Monoclinic Mg3O2Se from first principles

Mg3O2Se was built from Mg3S2Se (Cc) by replacing S by O.

Method
Our DFT code relaxed the cell in HSE06, with our DFT code's soft PAW datasets, plane waves to 420 eV, Gaussian smearing of 0.02 eV, and energies, forces and stresses corrected to twice the k-points along each axis by r2SCAN's change. A copy was also relaxed with r2SCAN (our DFT code) and the machine-learned potential SevenNet-l3i5.

Computing times, on virtual CPUs of a shared AMD EPYC server
Method | k-points | One run
HSE06 (our DFT code) | 3×3×3 | 1.7 min on 1 CPU
r2SCAN (our DFT code) | 5×5×4 | 1.7 min on 1 CPU
SCAN+rVV10 (VASP) | 5×5×4 | not given
mBJ (VASP) | 5×5×4 | not given
PBE0 (our DFT code) | 3×3×3 | 1.9 min on 1 CPU
SevenNet-l3i5 | n/a | under 1 s on 1 CPU
One run is the wall time to compute the 12-atom cell from scratch, at fixed geometry with those k-points, plus any analysis of its bands, orbitals and charges, which differs between methods. Semilocal runs correct the energies, forces and stresses of HSE06 (our DFT code) and PBE0 (our DFT code) for a coarse k-mesh, and a single run's time leaves them out.

The HSE06 k-mesh is coarse, which can put its gap about 0.05 eV off.

Structure
The crystal is monoclinic (Cc). Its primitive cell in POSCAR format:
Mg3O2Se
1.0
2.9964 -5.4184 0.1275
2.9964 5.4184 0.1275
-1.7482 0 5.6082
Mg O Se
6 4 2
Direct
0.8668 0.023 0.9861
0.023 0.8668 0.4861
0.8333 0.2604 0.4924
0.2604 0.8333 0.9924
0.6733 0.4288 0.0434
0.4288 0.6733 0.5434
0.1236 0.6508 0.6336
0.6508 0.1236 0.1336
0.9642 0.7993 0.1313
0.7993 0.9642 0.6313
0.2918 0.4729 0.1135
0.4729 0.2918 0.6135

Properties
Band gap (eV): HSE06 gives 2.88, r2SCAN gives 2.48
Formation energy (eV/atom): HSE06 gives −2.129, r2SCAN gives −2.249, SevenNet-l3i5 gives −2.009
Volume per atom (Å³): HSE06 gives 15.38, r2SCAN gives 15.41, SevenNet-l3i5 gives 15.95
Bulk modulus (GPa): SevenNet-l3i5 gives 68

In HSE06 the gap is indirect. LDA in the program GPAW disagrees on the band gap, giving 1.65 eV. PBEsol in our DFT code disagrees on the band gap, giving 1.73 eV. Local-orbital PBEsol in the program SIESTA has no result, as it relaxes the crystal to another structure.

Stability
At 0 K, HSE06 finds no imaginary vibration at the zone centre, though PBEsol in our DFT code finds almost no stiffness against one strain.